Monoclinic Sc6YGaN8 from first principles

Sc6YGaN8 was derived from Sc3InN4 (C2/c; itself made from ScN by substitution) by replacing 50% of the In by Ga in an ordered pattern, then replacing In by Y.

The geometry is from r2SCAN (VASP, 520 eV cutoff) under symmetry constraints. Single-point runs followed with the hybrid HSE06 (VASP). Values from PBEsol (VASP) follow a separate relaxation.

Computing times, on virtual CPUs of a shared Intel Xeon server
Method | k-points | One run
r2SCAN (VASP) | 5×5×5 | 3 min on 6 CPUs
PBEsol (VASP) | 5×5×5 | 5.4 min on 2 CPUs
rSCAN (VASP) | 5×5×5 | 10 min on 4 CPUs
HSE06 (VASP) | 3×3×3 | 19 min on 16 CPUs
One run is the wall time to compute the 16-atom cell from scratch, at fixed geometry with those k-points, plus any analysis of its bands, orbitals and charges, which differs between methods.

The crystal is monoclinic (C2). Its primitive cell in extended XYZ format, in Å:
16
Lattice="3.2025 -5.5693 0.003 6.4244 -0.0098 0.003 -1.5995 0.927 5.2268" pbc="T T T"
N 3.239 -0.922 2.62
N 7.985 -3.691 2.65
N 3.179 0.883 5.2
N 1.615 -1.812 5.204
N 4.853 -3.688 2.642
N 6.413 -0.991 2.646
N 4.818 -1.836 5.226
N 0.055 0.905 5.196
Sc 6.418 -2.786 3.907
Sc 1.62 -0.005 3.94
Sc 1.599 -1.855 1.296
Sc 6.423 -4.651 1.324
Sc 3.223 -2.769 3.923
Sc 4.819 -1.858 1.31
Ga 4.79 -0.065 3.923
Y 3.193 -4.663 1.31

Y has 6 N at 2.31 to 2.34 Å; Sc has 6 N at 2.19 to 2.31 Å; Ga has 6 N at 2.20 to 2.33 Å.

Method | Band gap (eV) | Formation energy (eV/atom) | Volume per atom (Å³) | Harmonic-mean hole mass (m_e)
r2SCAN | 0.73 | −1.875 | 11.68 | 0.38
HSE06 | 1.35 | n/a | n/a | n/a
PBEsol | 0.21 | −1.764 | 11.43 | n/a

In r2SCAN the gap is direct; the valence edge is mainly N p; the conduction edge is mainly Sc d.

At 0 K, the machine-learned potential PET-OMAD-S finds no imaginary vibration in a supercell of 32 atoms.